Relaxed structures: WMo2Ni2

Films of WMo2Ni2 with (100) faces were cut to different thicknesses. Each has the bulk's composition, and bare surfaces. Indices refer to the conventional cell of the ordered crystal (C2/m). The in-plane lattice was held at the bulk's, and all atoms relaxed.

The (100) surface of WMo2Ni2 (C2/m), 15.9 Å film, relaxed in PBE (GPAW):
20
Lattice="6.6753 0 0 0 2.6323 0 0 0 27.7691" pbc="T T F"
Mo 2.927 1.316 6.64
Ni 0.754 0 7.246
W 5.184 1.316 7.861
Ni 2.936 0 8.836
Mo 0.775 1.316 9.397
Mo 4.952 0 10.417
Ni 2.766 1.316 11.075
W 0.485 0 11.913
Ni 4.882 1.316 12.725
Mo 2.715 0 13.341
Mo 0.187 1.316 14.428
Ni 4.695 0 15.045
W 2.417 1.316 15.856
Ni 0.136 0 16.695
Mo 4.625 1.316 17.352
Mo 2.127 0 18.372
Ni 6.641 1.316 18.933
W 4.393 0 19.908
Ni 2.149 1.316 20.523
Mo 6.65 0 21.129
